Relaxed structures: HfNi2B2

One point defect at a time was put into HfNi2B2: Ni-on-B antisite; Ni vacancy; B-on-Ni antisite. The perfect cell has 25 atoms. Its lattice was held, and the atoms relaxed.

HfNi2B2 (I4/mmm), relaxed in r2SCAN+rVV10:
{"group": "I4/mmm", "cell": {"a": 3.398, "c": 8.685}, "sites": [["B", "4e", 0, 0, 0.3987], ["Hf", "2a", 0, 0, 0], ["Ni", "4d", 0, 0.5, 0.25]]}

A neutral Ni-on-B antisite in HfNi2B2 (I4/mmm), 25-atom cell, relaxed in r2SCAN:
{"group": "I4", "cell": {"a": 7.616, "c": 8.702}, "sites": [["B", "2a", 0, 0, 0.0309], ["B", "8c", 0.1007, 0.2997, 0.499], ["B", "8c", 0.102, 0.2998, 0.2969], ["Hf", "2a", 0, 0, 0.3966], ["Hf", "8c", 0.0992, 0.3049, 0.9003], ["Ni", "2a", 0, 0, 0.8155], ["Ni", "4b", 0, 0.5, 0.1496], ["Ni", "8c", 0.099, 0.7964, 0.152], ["Ni", "8c", 0.1025, 0.7952, 0.6413]]}

A neutral Ni-on-B antisite in HfNi2B2 (I4/mmm), 25-atom cell, relaxed in PBEsol:
{"group": "I4", "cell": {"a": 7.588, "c": 8.67}, "sites": [["B", "2a", 0, 0, 0.0322], ["B", "8c", 0.1007, 0.2999, 0.4991], ["B", "8c", 0.102, 0.3, 0.2965], ["Hf", "2a", 0, 0, 0.3961], ["Hf", "8c", 0.0992, 0.305, 0.9003], ["Ni", "2a", 0, 0, 0.8163], ["Ni", "4b", 0, 0.5, 0.1495], ["Ni", "8c", 0.0993, 0.7962, 0.152], ["Ni", "8c", 0.1022, 0.7956, 0.6412]]}

A neutral Ni-on-B antisite in HfNi2B2 (I4/mmm), 25-atom cell, relaxed in r2SCAN+rVV10:
{"group": "I4", "cell": {"a": 7.598, "c": 8.685}, "sites": [["B", "2a", 0, 0, 0.0308], ["B", "8c", 0.1007, 0.2998, 0.4991], ["B", "8c", 0.102, 0.2998, 0.2967], ["Hf", "2a", 0, 0, 0.3966], ["Hf", "8c", 0.0992, 0.3048, 0.9003], ["Ni", "2a", 0, 0, 0.8153], ["Ni", "4b", 0, 0.5, 0.1496], ["Ni", "8c", 0.0991, 0.7964, 0.152], ["Ni", "8c", 0.1024, 0.7952, 0.6414]]}

A neutral Ni vacancy in HfNi2B2 (I4/mmm), 25-atom cell, relaxed in r2SCAN:
{"group": "I-4", "cell": {"a": 7.616, "c": 8.702}, "sites": [["B", "4e", 0, 0, 0.3969], ["B", "8g", 0.0994, 0.3002, 0.0997], ["B", "8g", 0.1045, 0.2936, 0.8997], ["Hf", "2a", 0, 0, 0], ["Hf", "8g", 0.0988, 0.3024, 0.5036], ["Ni", "2c", 0, 0.5, 0.25], ["Ni", "8g", 0.0967, 0.7976, 0.7479], ["Ni", "8g", 0.1023, 0.7984, 0.2506]]}

A neutral Ni vacancy in HfNi2B2 (I4/mmm), 25-atom cell, relaxed in PBEsol:
{"group": "I-4", "cell": {"a": 7.588, "c": 8.67}, "sites": [["B", "4e", 0, 0, 0.3968], ["B", "8g", 0.0994, 0.3, 0.1005], ["B", "8g", 0.1041, 0.2939, 0.8998], ["Hf", "2a", 0, 0, 0], ["Hf", "8g", 0.0988, 0.3023, 0.5032], ["Ni", "2c", 0, 0.5, 0.25], ["Ni", "8g", 0.0966, 0.7963, 0.748], ["Ni", "8g", 0.1019, 0.7988, 0.2506]]}

A neutral Ni vacancy in HfNi2B2 (I4/mmm), 25-atom cell, relaxed in r2SCAN+rVV10:
{"group": "I-4", "cell": {"a": 7.598, "c": 8.685}, "sites": [["B", "4e", 0, 0, 0.3968], ["B", "8g", 0.0994, 0.3001, 0.0999], ["B", "8g", 0.1042, 0.2941, 0.8993], ["Hf", "2a", 0, 0, 0], ["Hf", "8g", 0.0988, 0.3024, 0.5037], ["Ni", "2c", 0, 0.5, 0.25], ["Ni", "8g", 0.0968, 0.7975, 0.748], ["Ni", "8g", 0.1022, 0.7984, 0.2506]]}

A neutral B-on-Ni antisite in HfNi2B2 (I4/mmm), 25-atom cell, relaxed in r2SCAN:
{"group": "I-4", "cell": {"a": 7.616, "c": 8.702}, "sites": [["B", "2d", 0, 0.5, 0.75], ["B", "4e", 0, 0, 0.397], ["B", "8g", 0.0972, 0.3068, 0.8953], ["B", "8g", 0.0992, 0.3009, 0.0996], ["Hf", "2a", 0, 0, 0], ["Hf", "8g", 0.1006, 0.2998, 0.4998], ["Ni", "2c", 0, 0.5, 0.25], ["Ni", "8g", 0.0966, 0.7939, 0.7505], ["Ni", "8g", 0.0991, 0.7981, 0.2509]]}

A neutral B-on-Ni antisite in HfNi2B2 (I4/mmm), 25-atom cell, relaxed in PBEsol:
{"group": "I-4", "cell": {"a": 7.588, "c": 8.67}, "sites": [["B", "2d", 0, 0.5, 0.75], ["B", "4e", 0, 0, 0.3967], ["B", "8g", 0.0971, 0.3069, 0.8953], ["B", "8g", 0.0994, 0.3006, 0.1002], ["Hf", "2a", 0, 0, 0], ["Hf", "8g", 0.1006, 0.2999, 0.4997], ["Ni", "2c", 0, 0.5, 0.25], ["Ni", "8g", 0.0966, 0.7934, 0.7504], ["Ni", "8g", 0.099, 0.7984, 0.2509]]}

A neutral B-on-Ni antisite in HfNi2B2 (I4/mmm), 25-atom cell, relaxed in r2SCAN+rVV10:
{"group": "I-4", "cell": {"a": 7.598, "c": 8.685}, "sites": [["B", "2d", 0, 0.5, 0.75], ["B", "4e", 0, 0, 0.3969], ["B", "8g", 0.0972, 0.3068, 0.8953], ["B", "8g", 0.0992, 0.3009, 0.0998], ["Hf", "2a", 0, 0, 0], ["Hf", "8g", 0.1006, 0.2997, 0.4998], ["Ni", "2c", 0, 0.5, 0.25], ["Ni", "8g", 0.0967, 0.7939, 0.7505], ["Ni", "8g", 0.0992, 0.7982, 0.2509]]}
